Relaxed structures: TiCo2CuAlGa

The Ga and Al atoms of TiCo2CuAlGa were arranged in different patterns on the sites that they share. All patterns used one cell of 12 atoms with 4 of these sites, and the atoms and the lattice relaxed.

TiCo2CuAlGa (Pmm2), Pmm2 order with 50% unlike pairs, relaxed in r2SCAN (VASP):
{"group": "Pmm2", "cell": {"a": 2.908, "b": 4.094, "c": 12.46}, "sites": [["Al", "1b", 0, 0.5, 0.5015], ["Al", "1b", 0, 0.5, 0.83], ["Co", "1c", 0.5, 0, 0.1684], ["Co", "1c", 0.5, 0, 0.8303], ["Co", "1d", 0.5, 0.5, 0.3304], ["Co", "1d", 0.5, 0.5, 0.6688], ["Cu", "1c", 0.5, 0, 0.4954], ["Cu", "1d", 0.5, 0.5, 0.9946], ["Ga", "1a", 0, 0, 0.0032], ["Ga", "1a", 0, 0, 0.3299], ["Ti", "1a", 0, 0, 0.6733], ["Ti", "1b", 0, 0.5, 0.174]]}

TiCo2CuAlGa (Pmm2), Pmm2 order with 50% unlike pairs, relaxed in PBEsol (VASP):
{"group": "Pmm2", "cell": {"a": 2.912, "b": 4.075, "c": 12.381}, "sites": [["Al", "1b", 0, 0.5, 0.5017], ["Al", "1b", 0, 0.5, 0.8299], ["Co", "1c", 0.5, 0, 0.1678], ["Co", "1c", 0.5, 0, 0.8304], ["Co", "1d", 0.5, 0.5, 0.3299], ["Co", "1d", 0.5, 0.5, 0.668], ["Cu", "1c", 0.5, 0, 0.4957], ["Cu", "1d", 0.5, 0.5, 0.9953], ["Ga", "1a", 0, 0, 0.0035], ["Ga", "1a", 0, 0, 0.3296], ["Ti", "1a", 0, 0, 0.6739], ["Ti", "1b", 0, 0.5, 0.1744]]}

TiCo2CuAlGa (Amm2), relaxed in r2SCAN (VASP):
{"group": "Amm2", "cell": {"a": 2.916, "b": 4.092, "c": 12.426}, "sites": [["Al", "2a", 0, 0, 0.0022], ["Co", "2b", 0.5, 0, 0.168], ["Co", "2b", 0.5, 0, 0.8314], ["Cu", "2b", 0.5, 0, 0.4975], ["Ga", "2a", 0, 0, 0.3311], ["Ti", "2a", 0, 0, 0.675]]}

TiCo2CuAlGa (Amm2), relaxed in PBEsol (VASP):
{"group": "Amm2", "cell": {"a": 2.918, "b": 4.075, "c": 12.357}, "sites": [["Al", "2a", 0, 0, 0.0026], ["Co", "2b", 0.5, 0, 0.1677], ["Co", "2b", 0.5, 0, 0.8311], ["Cu", "2b", 0.5, 0, 0.4976], ["Ga", "2a", 0, 0, 0.3307], ["Ti", "2a", 0, 0, 0.6755]]}

TiCo2CuAlGa (Pmm2), Pmm2 order with 0% unlike pairs, relaxed in r2SCAN (VASP):
{"group": "Pmm2", "cell": {"a": 2.898, "b": 4.099, "c": 12.487}, "sites": [["Al", "1a", 0, 0, 0.3334], ["Al", "1b", 0, 0.5, 0.5003], ["Co", "1c", 0.5, 0, 0.1722], ["Co", "1c", 0.5, 0, 0.8327], ["Co", "1d", 0.5, 0.5, 0.3307], ["Co", "1d", 0.5, 0.5, 0.6671], ["Cu", "1c", 0.5, 0, 0.498], ["Cu", "1d", 0.5, 0.5, 0.9922], ["Ga", "1a", 0, 0, 0.0076], ["Ga", "1b", 0, 0.5, 0.8274], ["Ti", "1a", 0, 0, 0.6748], ["Ti", "1b", 0, 0.5, 0.1742]]}

TiCo2CuAlGa (Pmm2), Pmm2 order with 0% unlike pairs, relaxed in PBEsol (VASP):
{"group": "Pmm2", "cell": {"a": 2.9, "b": 4.082, "c": 12.412}, "sites": [["Al", "1a", 0, 0, 0.3328], ["Al", "1b", 0, 0.5, 0.5006], ["Co", "1c", 0.5, 0, 0.1709], ["Co", "1c", 0.5, 0, 0.8331], ["Co", "1d", 0.5, 0.5, 0.3298], ["Co", "1d", 0.5, 0.5, 0.6669], ["Cu", "1c", 0.5, 0, 0.4988], ["Cu", "1d", 0.5, 0.5, 0.9924], ["Ga", "1a", 0, 0, 0.0076], ["Ga", "1b", 0, 0.5, 0.8274], ["Ti", "1a", 0, 0, 0.6756], ["Ti", "1b", 0, 0.5, 0.1744]]}
